Computed properties of LiHg2TlTe4 (Ama2)

This crystal was modelled from LiHg2TlS4 (I-42m) by replacing S by Te, then rearranging the Li and Hg atoms into a pattern of space group Ama2.

How was it computed?
We optimised the atoms and lattice with plane-wave PBEsol in VASP, keeping the symmetry. We then ran the hybrid HSE06 (VASP) and r2SCAN (GPAW) on the result. For comparison we relaxed it with the machine-learned potential PET-OMAD-S.

Computing times, on virtual CPUs of a shared Intel Xeon server
Method | k-points | One run
PBEsol (VASP) | 3×3×3 | not given
r2SCAN (GPAW) | 3×3×3 | 6.6 min on 4 CPUs
HSE06 (VASP) | 2×2×2 | not given
PET-OMAD-S | n/a | under 1 s on 1 CPU
One run is the wall time to compute the 16-atom cell from scratch, at fixed geometry with those k-points, plus any analysis of its bands, orbitals and charges, which differs between methods.

Spin-orbit coupling is left out of the properties listed below, though the crystal holds Hg, Te and Tl.

What does the calculation predict?
Property | Method and value
Band gap (eV) | PBEsol gives 0.00, HSE06 gives 0.48, r2SCAN gives 0.18
Formation energy (eV/atom) | PBEsol gives −0.268, PET-OMAD-S gives −0.267
Volume per atom (Å³) | PBEsol gives 33.81, PET-OMAD-S gives 33.81
Bulk modulus (GPa) | PET-OMAD-S gives 30

It has no band gap in PBEsol.

What is known of its stability?
At 0 K, PET-OMAD-S finds no imaginary vibration in a supercell of 64 atoms.

Where are the atoms?
data_LiHg2TlTe4
_symmetry_space_group_name_H-M 'Ama2'
_symmetry_Int_Tables_number 40
_cell_length_a 9.173
_cell_length_b 9.163
_cell_length_c 12.872
_cell_angle_alpha 90
_cell_angle_beta 90
_cell_angle_gamma 90
loop_
_atom_site_label
_atom_site_fract_x
_atom_site_fract_y
_atom_site_fract_z
Hg1 0.75 0.2327 0.249
Te1 0.75 0.0013 0.387
Te2 0.25 0.0062 0.8751
Te3 0.0028 0.2392 0.6193
Li1 0 0 0.4923
Hg2 0 0 0.0067
Tl1 0.25 0.2406 0.2514

Li has 4 Te at 2.66 to 2.73 Å; Tl has 4 Te at 2.82 to 2.91 Å; Hg has 4 Te at 2.77 to 2.89 Å.